Relaxed structures: TiZrN2

Hydrostatic pressure was applied to TiZrN2. The atoms and the lattice relaxed at each pressure.

TiZrN2 (P4/mmm), at 2 GPa, relaxed in PBE (VASP):
{"group": "P4/mmm", "cell": {"a": 3.142, "c": 4.431}, "sites": [["N", "1a", 0, 0, 0], ["N", "1d", 0.5, 0.5, 0.5], ["Ti", "1b", 0, 0, 0.5], ["Zr", "1c", 0.5, 0.5, 0]]}

TiZrN2 (P4/mmm), at 4 GPa, relaxed in PBE (VASP):
{"group": "P4/mmm", "cell": {"a": 3.134, "c": 4.42}, "sites": [["N", "1a", 0, 0, 0], ["N", "1d", 0.5, 0.5, 0.5], ["Ti", "1b", 0, 0, 0.5], ["Zr", "1c", 0.5, 0.5, 0]]}

TiZrN2 (P4/mmm), at 8 GPa, relaxed in PBE (VASP):
{"group": "P4/mmm", "cell": {"a": 3.119, "c": 4.399}, "sites": [["N", "1a", 0, 0, 0], ["N", "1d", 0.5, 0.5, 0.5], ["Ti", "1b", 0, 0, 0.5], ["Zr", "1c", 0.5, 0.5, 0]]}
